Relaxed structures: MgZnO2

The crystal structure of MgZnO2 was changed from Pmmn to P3m1 or R-3m. The composition was held, and the atoms and the lattice relaxed within each structure's symmetry.

MgZnO2 (Pmmn), relaxed in LDA (CP2K):
{"group": "Pmmn", "origin": 2, "cell": {"a": 2.985, "b": 4.218, "c": 11.927}, "sites": [["Mg", "2a", 0.25, 0.25, 0.1877], ["Mg", "2a", 0.25, 0.25, 0.4364], ["O", "2b", 0.25, 0.75, 0.1877], ["O", "2b", 0.25, 0.75, 0.4404], ["O", "2b", 0.25, 0.75, 0.6876], ["O", "2b", 0.25, 0.75, 0.9357], ["Zn", "2a", 0.25, 0.25, 0.6864], ["Zn", "2a", 0.25, 0.25, 0.9385]]}

MgZnO2 (R-3m), relaxed in PBE (VASP):
{"group": "R-3m", "cell": {"a": 3.042, "c": 14.812}, "sites": [["Mg", "3a", 0, 0, 0], ["O", "6c", 0, 0, 0.2529], ["Zn", "3b", 0, 0, 0.5]]}
